Magnetic moments of Eu4PrB3O10 (Cm)

The starting structure is that of Ca4PrB3O10 (Cm), with Ca replaced by Eu.

Method
VASP relaxed the atoms and the lattice in PBE+U, with PBE PAW potentials (B, O, Pr_3, Eu), a 520 eV cutoff, Gaussian smearing of 0.05 eV, U = 6 eV on Eu f and 3×3×6 k-points along the computed cell's own vectors. The spins are collinear and spin–orbit coupling is left out, so no moment has an orbital part. An atom's moment is the part within a sphere round it, so the atoms' moments needn't add up to the cell's. In a test, a search of spin orders like the one below ended with antiparallel spins for three in four known antiferromagnets, and with parallel ones for seven in eight ferromagnets.

Computing times, on virtual CPUs of a shared Intel Xeon server
Method | k-points | Work | Runs | Total CPU time
PBE+U (VASP) | 3×3×6 | 1 cell of 18 atoms, relaxed | 5 | 5.8 h
A total includes any relaxation, mostly from another method's geometry, and further runs for band edges, spin states, other properties or references, whose cells and meshes can differ.

The 4f electrons of Pr are frozen in the core, as in Pr³⁺, so no computed moment includes theirs. By Hund's rules the free ion has 3.2 μB, from spin and orbit together, and a crystal's field can lower that. The PBE+U formation energy is against the pure elements, each relaxed by the same method. It includes the fitted corrections of Wang et al. (2021) that the Materials Project uses: −0.687 eV for each O. In a test on known compounds, such values lay typically 0.05 eV per atom from measured enthalpies, and over 0.18 in one case of ten. It doesn't show whether the crystal is stable against other compounds.

Results
Property | Method and value
Net spin moment of the 18-atom cell, without the 4f electrons of Pr | PBE+U gives 28.00 μB
Formation energy | PBE+U gives −3.277 eV/atom
Volume | PBE+U gives 14.85 Å³ per atom

In PBE+U the state given has parallel spins, and a gap at the computed k-points. Its spins started with sizes of 7 μB on Eu. The crystal was first relaxed from a start with parallel spins, and two other patterns of signs were then tried at that geometry. The first state is the one given. The nearest other had antiparallel spins that cancel, and lay 2 meV per atom of Eu above it. So small a difference leaves the true order open. The relaxation kept the symmetry of the atoms and their starting spins. Any distortions of under 0.02 Å were then averaged out.

Structure
The crystal is monoclinic (Cm). Its 18-atom cell in JSON:
{"lattice_angstrom": [[4.2558, -8.3968, -0.0237], [4.2558, 8.3968, -0.0237], [-0.7671, 0.0, 3.744]], "species": ["B", "B", "B", "O", "O", "O", "O", "O", "O", "O", "O", "O", "O", "Pr", "Eu", "Eu", "Eu", "Eu"], "fractional": [[0.0068, 0.6218, 0.2395], [0.6218, 0.0068, 0.2395], [0.2378, 0.2378, 0.8586], [0.0701, 0.0701, 0.7738], [0.1004, 0.5734, 0.4285], [0.5734, 0.1004, 0.4285], [0.4908, 0.8336, 0.0531], [0.8336, 0.4908, 0.0531], [0.2497, 0.3934, 0.9016], [0.3934, 0.2497, 0.9016], [0.7035, 0.7035, 0.586], [0.087, 0.8033, 0.2336], [0.8033, 0.087, 0.2336], [0.8684, 0.8684, 0.1618], [0.3044, 0.9387, 0.8121], [0.9387, 0.3044, 0.8121], [0.6179, 0.3947, 0.4872], [0.3947, 0.6179, 0.4872]]}

Spin moments in μB, without the 4f electrons of Pr, in the same order of atoms:
PBE+U: 0.00 0.00 0.00 0.00 −0.02 −0.02 −0.02 −0.02 −0.03 −0.03 −0.02 −0.02 −0.02 0.00 6.74 6.74 6.73 6.73